Relaxed structures: WN2

A uniaxial stress strained WN2 along [0001]. Positive strain is tensile. The atoms and the rest of the lattice relaxed, so that the only stress is the imposed one.

WN2 (P63/mmc), -2.4% uniaxial strain along [0001], relaxed in PBE (VASP):
{"group": "P6_3/mmc", "cell": {"a": 2.954, "c": 7.608}, "sites": [["N", "4e", 0, 0, 0.0912], ["W", "2d", "1/3", "2/3", 0.75]]}

WN2 (P63/mmc), -1.2% uniaxial strain along [0001], relaxed in PBE (VASP):
{"group": "P6_3/mmc", "cell": {"a": 2.944, "c": 7.701}, "sites": [["N", "4e", 0, 0, 0.0907], ["W", "2d", "1/3", "2/3", 0.75]]}

WN2 (P63/mmc), +1.2% uniaxial strain along [0001], relaxed in PBE (VASP):
{"group": "P6_3/mmc", "cell": {"a": 2.926, "c": 7.888}, "sites": [["N", "4e", 0, 0, 0.0898], ["W", "2d", "1/3", "2/3", 0.75]]}

WN2 (P63/mmc), +2.4% uniaxial strain along [0001], relaxed in PBE (VASP):
{"group": "P6_3/mmc", "cell": {"a": 2.917, "c": 7.982}, "sites": [["N", "4e", 0, 0, 0.0895], ["W", "2d", "1/3", "2/3", 0.75]]}

WN2 (P63/mmc), +2.4% uniaxial strain along [0001], other dimensions held, relaxed in PBE (VASP):
{"group": "P6_3/mmc", "cell": {"a": 2.935, "c": 7.982}, "sites": [["N", "4e", 0, 0, 0.0897], ["W", "2d", "1/3", "2/3", 0.75]]}
